Relaxed structures: TiNiSi

Shear strain was applied to TiNiSi between [010] and [001]. The strain is the decrease of the right angle between them, in hundredths of a radian. Only the atoms relaxed in the strained cells.

TiNiSi (Pnma), +1.2% shear strain between [010] and [001], relaxed in r2SCAN (VASP):
{"group": "P2_1/c", "cell": {"a": 3.644, "b": 6.131, "c": 7.827, "beta": 117.06}, "sites": [["Ni", "4e", 0.3084, 0.6402, 0.0605], ["Si", "4e", 0.3719, 0.2333, 0.6212], ["Ti", "4e", 0.0672, 0.0218, 0.8185]]}

TiNiSi (Pnma), +1.2% shear strain between [010] and [001], relaxed in PBEsol (VASP):
{"group": "P2_1/c", "cell": {"a": 3.627, "b": 6.093, "c": 7.803, "beta": 117.01}, "sites": [["Ni", "4e", 0.3077, 0.6408, 0.0599], ["Si", "4e", 0.3728, 0.234, 0.6221], ["Ti", "4e", 0.0675, 0.0228, 0.8188]]}

TiNiSi (Pnma), +2.4% shear strain between [010] and [001], relaxed in r2SCAN (VASP):
{"group": "P2_1/c", "cell": {"a": 3.644, "b": 6.131, "c": 7.788, "beta": 116.51}, "sites": [["Ni", "4e", 0.3064, 0.6402, 0.0605], ["Si", "4e", 0.3727, 0.2333, 0.6212], ["Ti", "4e", 0.066, 0.0218, 0.8185]]}

TiNiSi (Pnma), +2.4% shear strain between [010] and [001], relaxed in PBEsol (VASP):
{"group": "P2_1/c", "cell": {"a": 3.627, "b": 6.093, "c": 7.765, "beta": 116.46}, "sites": [["Ni", "4e", 0.3056, 0.6408, 0.0599], ["Si", "4e", 0.3736, 0.2341, 0.6221], ["Ti", "4e", 0.0662, 0.0229, 0.8188]]}

TiNiSi (Pnma), +3.6% shear strain between [010] and [001], relaxed in r2SCAN (VASP):
{"group": "P2_1/c", "cell": {"a": 3.644, "b": 6.131, "c": 7.749, "beta": 115.97}, "sites": [["Ni", "4e", 0.3043, 0.6401, 0.0604], ["Si", "4e", 0.3734, 0.2334, 0.6213], ["Ti", "4e", 0.0647, 0.0219, 0.8184]]}

TiNiSi (Pnma), +3.6% shear strain between [010] and [001], relaxed in PBEsol (VASP):
{"group": "P2_1/c", "cell": {"a": 3.627, "b": 6.093, "c": 7.726, "beta": 115.92}, "sites": [["Ni", "4e", 0.3034, 0.6407, 0.0599], ["Si", "4e", 0.3743, 0.2341, 0.6221], ["Ti", "4e", 0.0649, 0.0229, 0.8188]]}
